Relaxed structures: Pd5AuIn6

One point defect at a time was put into Pd5AuIn6: Au-on-Pd antisite (site 1 of 3); Pd vacancy (site 2 of 3); C interstitial. The perfect cell has 24 atoms. Its lattice was held, and the atoms relaxed.

Pd5AuIn6 (P2/m), relaxed in r2SCAN:
{"group": "P2/m", "cell": {"a": 4.652, "b": 6.551, "c": 7.35, "beta": 107.22}, "sites": [["Au", "1b", 0, 0.5, 0], ["In", "2j", 0.5, 0.2478, 0], ["In", "4o", 0.1731, 0.2449, 0.3402], ["Pd", "1a", 0, 0, 0], ["Pd", "2m", 0.337, 0, 0.6788], ["Pd", "2n", 0.3244, 0.5, 0.6612]]}

A neutral Au-on-Pd antisite (site 1 of 3) in Pd5AuIn6 (P2/m), 24-atom cell, relaxed in r2SCAN:
{"group": "C2/m", "cell": {"a": 9.304, "b": 13.102, "c": 7.444, "beta": 109.42}, "sites": [["Au", "2a", 0, 0, 0], ["Au", "4g", 0, 0.2474, 0], ["In", "8j", 0.0822, 0.378, 0.3411], ["In", "8j", 0.0831, 0.1253, 0.3455], ["In", "8j", 0.2456, 0.3754, 0.0035], ["Pd", "2b", 0, 0.5, 0], ["Pd", "4i", 0.1723, 0, 0.6728], ["Pd", "4i", 0.1752, 0.5, 0.6814], ["Pd", "8j", 0.1714, 0.2528, 0.6674]]}

A neutral Au-on-Pd antisite (site 1 of 3) in Pd5AuIn6 (P2/m), 24-atom cell, relaxed in PBEsol:
{"group": "C2/m", "cell": {"a": 9.254, "b": 13.027, "c": 7.402, "beta": 109.58}, "sites": [["Au", "2a", 0, 0, 0], ["Au", "4g", 0, 0.2474, 0], ["In", "8j", 0.0817, 0.3779, 0.341], ["In", "8j", 0.0825, 0.1254, 0.3454], ["In", "8j", 0.2457, 0.3756, 0.0031], ["Pd", "2b", 0, 0.5, 0], ["Pd", "4i", 0.1725, 0, 0.6722], ["Pd", "4i", 0.1756, 0.5, 0.6796], ["Pd", "8j", 0.1724, 0.2525, 0.6687]]}

A neutral Pd vacancy (site 2 of 3) in Pd5AuIn6 (P2/m), 24-atom cell, relaxed in r2SCAN:
23
Lattice="-2.3383 0 7.067 4.6509 6.5509 -0.0905 -4.6509 6.5509 0.0905" pbc="T T T"
Au 0.002 3.262 0.035
In 2.321 4.904 -0.04
Pd 0.002 6.551 0.019
In 2.321 8.197 -0.04
Au 0.002 9.84 0.035
Pd -2.36 6.551 2.237
Pd 2.331 6.551 2.2
In -0.015 1.587 2.426
In -0.026 4.945 2.4
In -0.026 8.157 2.4
In -0.015 11.515 2.426
Pd -2.367 3.293 2.461
Pd -2.367 9.808 2.461
Pd 0.023 3.27 4.649
Pd 0.023 9.832 4.649
In -2.269 1.577 4.678
In -2.363 4.987 4.684
In -2.363 8.115 4.684
In -2.269 11.525 4.678
Pd 0.014 6.551 4.787
In -4.661 4.968 7.004
Pd 2.303 6.551 6.962
In -4.661 8.134 7.004

A neutral Pd vacancy (site 2 of 3) in Pd5AuIn6 (P2/m), 24-atom cell, relaxed in PBEsol:
23
Lattice="-2.3353 0 7.0244 4.6258 6.5136 -0.0962 -4.6258 6.5136 0.0962" pbc="T T T"
Pd 4.607 6.514 -0.094
Au 0.003 3.241 0.027
In 2.308 4.878 -0.042
Pd 0.01 6.514 0.024
In 2.308 8.15 -0.042
Au 0.003 9.786 0.027
Pd -2.348 6.514 2.235
Pd 2.305 6.514 2.19
In -0.023 1.579 2.415
Pd -2.364 3.278 2.428
In -0.032 4.913 2.382
In -0.032 8.115 2.382
Pd -2.364 9.75 2.428
In -0.023 11.448 2.415
Pd 0.022 3.264 4.628
Pd 0.022 9.763 4.628
In -2.257 1.569 4.651
In -2.357 4.958 4.657
Pd 0.013 6.514 4.745
In -2.357 8.069 4.657
In -2.257 11.458 4.651
In -4.644 4.943 6.967
In -4.644 8.084 6.967

A neutral C interstitial in Pd5AuIn6 (P2/m), 24-atom cell, relaxed in r2SCAN:
{"group": "C2/m", "cell": {"a": 9.304, "b": 13.102, "c": 7.444, "beta": 109.42}, "sites": [["Au", "4i", 0.2437, 0.5, 0.9886], ["C", "2c", 0, 0, 0.5], ["In", "4g", 0, 0.1304, 0], ["In", "4g", 0, 0.3739, 0], ["In", "8j", 0.1531, 0.3672, 0.6582], ["In", "8j", 0.1651, 0.1268, 0.6648], ["Pd", "4e", 0.25, 0.25, 0], ["Pd", "4i", 0.0872, 0.5, 0.3348], ["Pd", "4i", 0.1187, 0, 0.3025], ["Pd", "8j", 0.0875, 0.2497, 0.3253]]}

A neutral C interstitial in Pd5AuIn6 (P2/m), 24-atom cell, relaxed in PBEsol:
{"group": "C2/m", "cell": {"a": 9.254, "b": 13.027, "c": 7.402, "beta": 109.58}, "sites": [["Au", "4i", 0.2428, 0.5, 0.984], ["C", "2c", 0, 0, 0.5], ["In", "4g", 0, 0.1292, 0], ["In", "4g", 0, 0.374, 0], ["In", "8j", 0.1529, 0.3666, 0.6577], ["In", "8j", 0.1668, 0.1268, 0.6668], ["Pd", "4e", 0.25, 0.25, 0], ["Pd", "4i", 0.0864, 0.5, 0.3369], ["Pd", "4i", 0.1188, 0, 0.3082], ["Pd", "8j", 0.087, 0.2483, 0.3249]]}
